FeGaSi (C2/m)

FeGaSi was modelled from FeBSi (C2/m) by replacing B by Ga.

Method
GPAW relaxed the cell in PBEsol, with GPAW's PBE PAW data sets, plane waves to 550 eV, Gaussian smearing of 0.1 eV. That geometry also served for r2SCAN (VASP) and BEEF-vdW (VASP).

Computing times, on virtual CPUs of a shared Intel Xeon server
Method | k-points | One run
PBEsol (GPAW) | 13×13×7 | 3.6 min on 8 CPUs
BEEF-vdW (VASP) | 13×13×7 | not given
r2SCAN (VASP) | 13×13×7 | not given
PBEsol+DMFT (w2dynamics) | 12×12×12 | not given
One run is the wall time to compute the 6-atom cell from scratch, at fixed geometry with those k-points, plus any analysis of its bands, orbitals and charges, which differs between methods. DMFT's k-points and times are for primitive cells, which can have fewer atoms, and one run covers its bands and all the iterations of its loop.

The cell's proportions changed by 39% as it relaxed. BEEF-vdW is a GGA with nonlocal correlation for dispersion forces, fitted with surface chemistry in mind. The density of states is a broadened average over interpolated bands, and can be 20% or more from the value at the Fermi level itself. Bulk FeGaSi was computed with parallel spins. At its relaxed geometry under PBEsol, one antiparallel start ends within 15 meV per magnetic atom, so the true order is left open.

Properties
Property | PBEsol | r2SCAN | BEEF-vdW
Formation energy (eV/atom) | −0.232 | n/a | n/a
Spin moment per atom (μB) | 0.11 | 0.21 | 0.12
Volume per atom (Å³) | 13.67 | n/a | n/a
Density of states at E_F (states/eV per atom) | 0.64 | 0.54 | 0.58

It has no band gap in PBEsol, and the states at the Fermi level are mainly Fe d. The machine-learned potential MACE-MPA-0 has no result, as it relaxes the crystal to another structure. Dynamical mean-field theory (PBEsol+DMFT in w2dynamics; U = 6.6 eV and J = 0.82 eV on Fe d) describes the paramagnet at 600 K. Such results depend on U and J. The paramagnet is a Fermi liquid. It has a mass enhancement of 1.6 and no large unscreened d moment.

Structure
The crystal is monoclinic (C2/m). Its primitive cell in JSON:
{"lattice_angstrom": [[3.6485, -1.7407, -0.5533], [3.6485, 1.7407, -0.5533], [-2.681, 0.0, 6.8617]], "species": ["Ga", "Ga", "Si", "Si", "Fe", "Fe"], "fractional": [[0.3996, 0.3996, 0.6006], [0.6004, 0.6004, 0.3994], [0.1522, 0.1522, 0.8705], [0.8478, 0.8478, 0.1295], [0.1892, 0.1892, 0.2033], [0.8108, 0.8108, 0.7967]]}